Computed properties of Pd5Pt3Te12 (Pm)

This crystal was derived from Pt2Te3 (R-3m) by replacing 62.5% of the Pt by Pd in an ordered pattern.

Method
PBEsol: plane-wave DFT (VASP), gave the structure
PET-OMat-S: machine-learned potential, relaxed for itself

Computing times, on virtual CPUs of a shared Intel Xeon server
Method | k-points | One run
PBEsol (VASP) | 8×5×2 | 2.9 min on 6 CPUs
r2SCAN (VASP) | 8×5×2 | 3.8 min on 8 CPUs
OFR2 (VASP) | 8×5×2 | 3.4 min on 8 CPUs
PET-OMat-S | n/a | under 1 s on 1 CPU
One run is the wall time to compute the 20-atom cell from scratch, at fixed geometry with those k-points, plus any analysis of its bands, orbitals and charges, which differs between methods.

The density of states is a broadened average over interpolated bands, and can be 20% or more from the value at the Fermi level itself.

Properties
Property | Method and value
Formation energy (eV/atom) | PBEsol gives −0.360, PET-OMat-S gives −0.344
Volume per atom (Å³) | PBEsol gives 23.17, PET-OMat-S gives 24.75
Bulk modulus (GPa) | PET-OMat-S gives 51
Density of states within 0.4 eV of E_F (states/eV per atom) | PBEsol gives 0.41

It has no band gap in PBEsol, and the states at the Fermi level are mainly Te p and Pd d.

Stability
At 0 K, PET-OMat-S finds no imaginary vibration in a supercell of 40 atoms. Its PBEsol energy of mixing from Pt2Te3 and Pd2Te3 in the R-3m structure is +9 meV/atom.

Structure
The crystal is monoclinic (Pm). Its primitive cell in POSCAR format:
Pd5Pt3Te12
1.0
2.0108 3.4827 0
6.0265 -3.4794 -0.0007
2.0102 -1.1606 -16.5622
Te Pd Pt
12 5 3
Direct
0.5 0.7551 0.2356
0 0.2544 0.2352
0.5 0.2448 0.763
0 0.747 0.7631
0 0.3576 0.927
0.5 0.8595 0.927
0 0.6418 0.0731
0.5 0.1421 0.0718
0 0.462 0.6147
0.5 0.962 0.6159
0 0.5372 0.3864
0.5 0.0369 0.3869
0.5 0.5519 0.8459
0.5 0.4488 0.1534
0 0.9483 0.1532
0.5 0.6527 0.5422
0 0.1524 0.5422
0 0.052 0.8459
0.5 0.3468 0.4588
0 0.8466 0.4589